Relaxed structures: SiO2

One point defect at a time was put into SiO2: O vacancy; Si vacancy. The perfect cell has 24 atoms. Its lattice was held, and the atoms relaxed.

SiO2 (P42/mnm), relaxed in PBE+D4 (CP2K):
{"group": "P4_2/mnm", "cell": {"a": 4.202, "c": 2.692}, "sites": [["O", "4f", 0.1936, 0.8064, 0.5], ["Si", "2a", 0, 0, 0]]}

A neutral O vacancy in SiO2 (P42/mnm), 24-atom cell, relaxed in r2SCAN (VASP):
{"group": "Imm2", "cell": {"a": 5.916, "b": 10.692, "c": 5.916}, "sites": [["O", "2a", 0, 0, 0.306], ["O", "2a", 0, 0, 0.6934], ["O", "2b", 0, 0.5, 0.2999], ["O", "4d", 0, 0.2487, 0.6952], ["O", "4d", 0, 0.2525, 0.3067], ["O", "8e", 0.1933, 0.3759, 0.993], ["O", "8e", 0.1943, 0.1239, 0.0032], ["Si", "2a", 0, 0, 0.0007], ["Si", "2b", 0, 0.5, 0.0035], ["Si", "4d", 0, 0.1258, 0.4978], ["Si", "4d", 0, 0.2498, 0.0012], ["Si", "4d", 0, 0.381, 0.5079]]}

A neutral O vacancy in SiO2 (P42/mnm), 24-atom cell, relaxed in PBE+D4 (CP2K):
{"group": "Imm2", "cell": {"a": 5.942, "b": 10.767, "c": 5.942}, "sites": [["O", "2a", 0, 0, 0.3001], ["O", "2b", 0, 0.5, 0.3067], ["O", "2b", 0, 0.5, 0.6931], ["O", "4d", 0, 0.2473, 0.3072], ["O", "4d", 0, 0.2515, 0.6949], ["O", "8e", 0.1929, 0.1241, 0.992], ["O", "8e", 0.1938, 0.3763, 0.0039], ["Si", "2a", 0, 0, 0.0008], ["Si", "2b", 0, 0.5, 0.0006], ["Si", "4d", 0, 0.1185, 0.5088], ["Si", "4d", 0, 0.2502, 0.0017], ["Si", "4d", 0, 0.3741, 0.4979]]}

A neutral Si vacancy in SiO2 (P42/mnm), 24-atom cell, spin-polarized, relaxed in r2SCAN (VASP):
{"group": "Immm", "cell": {"a": 5.916, "b": 5.916, "c": 10.692}, "sites": [["O", "4g", 0, 0.1824, 0], ["O", "4h", 0, 0.1947, 0.5], ["O", "8l", 0, 0.1963, 0.2484], ["O", "8m", 0.1934, 0.5, 0.3747], ["O", "8m", 0.208, 0.5, 0.1356], ["Si", "2b", 0, 0.5, 0.5], ["Si", "4i", 0, 0, 0.126], ["Si", "4i", 0, 0, 0.3764], ["Si", "4j", 0, 0.5, 0.244]]}
